Relaxed structures: Ca3Sn

One point defect at a time was put into Ca3Sn: Sn vacancy; Ca-on-Sn antisite; Sn interstitial. The perfect cell has 24 atoms. Its lattice was held, and the atoms relaxed.

Ca3Sn (P63/mmc), relaxed in PBEsol:
{"group": "P6_3/mmc", "cell": {"a": 7.079, "c": 5.55}, "sites": [["Ca", "6h", 0.1728, 0.3456, 0.25], ["Sn", "2d", "1/3", "2/3", 0.75]]}

Ca3Sn (P63/mmc), relaxed in r2SCAN+SOC:
{"group": "P6_3/mmc", "cell": {"a": 7.165, "c": 5.604}, "sites": [["Ca", "6h", 0.1725, 0.345, 0.25], ["Sn", "2d", "1/3", "2/3", 0.75]]}

A neutral Sn vacancy in Ca3Sn (P63/mmc), 24-atom cell, relaxed in r2SCAN:
{"group": "R32", "cell": {"a": 12.409, "c": 16.822}, "sites": [["Ca", "9d", 0, 0.8397, 0], ["Ca", "9e", 0, 0.4939, 0.5], ["Ca", "18f", 0.0006, 0.8376, 0.6693], ["Ca", "18f", 0.0064, 0.4977, 0.8325], ["Sn", "6c", 0, 0, 0.1655], ["Sn", "9d", 0, 0.336, 0]]}

A neutral Sn vacancy in Ca3Sn (P63/mmc), 24-atom cell, relaxed in PBEsol:
{"group": "R32", "cell": {"a": 12.262, "c": 16.651}, "sites": [["Ca", "9d", 0, 0.84, 0], ["Ca", "9e", 0, 0.4942, 0.5], ["Ca", "18f", 0.001, 0.8379, 0.6687], ["Ca", "18f", 0.0073, 0.4975, 0.8328], ["Sn", "6c", 0, 0, 0.1662], ["Sn", "9d", 0, 0.3356, 0]]}

A neutral Sn vacancy in Ca3Sn (P63/mmc), 24-atom cell, relaxed in r2SCAN+SOC:
{"group": "R32", "cell": {"a": 12.411, "c": 16.811}, "sites": [["Ca", "9d", 0, 0.4939, 0], ["Ca", "9e", 0, 0.8398, 0.5], ["Ca", "18f", 0.0006, 0.8376, 0.1692], ["Ca", "18f", 0.0066, 0.4977, 0.3325], ["Sn", "6c", 0, 0, 0.3344], ["Sn", "9e", 0, 0.336, 0.5]]}

A neutral Ca-on-Sn antisite in Ca3Sn (P63/mmc), 24-atom cell, relaxed in r2SCAN:
{"group": "R32", "cell": {"a": 12.409, "c": 16.822}, "sites": [["Ca", "3b", 0, 0, 0.5], ["Ca", "9d", 0, 0.8406, 0], ["Ca", "9e", 0, 0.4877, 0.5], ["Ca", "18f", 0.0008, 0.8371, 0.6745], ["Ca", "18f", 0.0077, 0.501, 0.8314], ["Sn", "6c", 0, 0, 0.1621], ["Sn", "9d", 0, 0.3371, 0]]}

A neutral Ca-on-Sn antisite in Ca3Sn (P63/mmc), 24-atom cell, relaxed in PBEsol:
{"group": "R32", "cell": {"a": 12.262, "c": 16.651}, "sites": [["Ca", "3b", 0, 0, 0.5], ["Ca", "9d", 0, 0.8407, 0], ["Ca", "9e", 0, 0.4889, 0.5], ["Ca", "18f", 0.0011, 0.8372, 0.6741], ["Ca", "18f", 0.0086, 0.5007, 0.8317], ["Sn", "6c", 0, 0, 0.1628], ["Sn", "9d", 0, 0.3372, 0]]}

A neutral Ca-on-Sn antisite in Ca3Sn (P63/mmc), 24-atom cell, relaxed in r2SCAN+SOC:
{"group": "R32", "cell": {"a": 12.411, "c": 16.811}, "sites": [["Ca", "3a", 0, 0, 0], ["Ca", "9d", 0, 0.4877, 0], ["Ca", "9e", 0, 0.8406, 0.5], ["Ca", "18f", 0.0009, 0.8372, 0.1746], ["Ca", "18f", 0.0077, 0.501, 0.3314], ["Sn", "6c", 0, 0, 0.3379], ["Sn", "9e", 0, 0.3369, 0.5]]}

A neutral Sn interstitial in Ca3Sn (P63/mmc), 24-atom cell, relaxed in r2SCAN:
{"group": "R3", "cell": {"a": 12.409, "c": 16.822}, "sites": [["Ca", "9b", 0.013, 0.8381, 0.5939], ["Ca", "9b", 0.0559, 0.8732, 0.2373], ["Ca", "9b", 0.0698, 0.5887, 0.5838], ["Ca", "9b", 0.1712, 0.4872, 0.0856], ["Ca", "9b", 0.1854, 0.4789, 0.4392], ["Ca", "9b", 0.1873, 0.4761, 0.7268], ["Sn", "3a", 0, 0, 0.9161], ["Sn", "9b", 0.0151, 0.6729, 0.0859], ["Sn", "9b", 0.0273, 0.3575, 0.2556]]}

A neutral Sn interstitial in Ca3Sn (P63/mmc), 24-atom cell, relaxed in PBEsol:
{"group": "R3", "cell": {"a": 12.262, "c": 16.651}, "sites": [["Ca", "9b", 0.0121, 0.8372, 0.5935], ["Ca", "9b", 0.0556, 0.8726, 0.2381], ["Ca", "9b", 0.0711, 0.5922, 0.5837], ["Ca", "9b", 0.1697, 0.4862, 0.0851], ["Ca", "9b", 0.1836, 0.4804, 0.4382], ["Ca", "9b", 0.1861, 0.4762, 0.7285], ["Sn", "3a", 0, 0, 0.9169], ["Sn", "9b", 0.0153, 0.6715, 0.0857], ["Sn", "9b", 0.0257, 0.3578, 0.255]]}

A neutral Sn interstitial in Ca3Sn (P63/mmc), 24-atom cell, relaxed in r2SCAN+SOC:
{"group": "R3", "cell": {"a": 12.411, "c": 16.811}, "sites": [["Ca", "9b", 0.0131, 0.8383, 0.5981], ["Ca", "9b", 0.0558, 0.8732, 0.2414], ["Ca", "9b", 0.0699, 0.5886, 0.5879], ["Ca", "9b", 0.1713, 0.4873, 0.0898], ["Ca", "9b", 0.1855, 0.4788, 0.4433], ["Ca", "9b", 0.1873, 0.4761, 0.7309], ["Sn", "3a", 0, 0, 0.9203], ["Sn", "9b", 0.0151, 0.6729, 0.09], ["Sn", "9b", 0.0274, 0.3574, 0.2597]]}
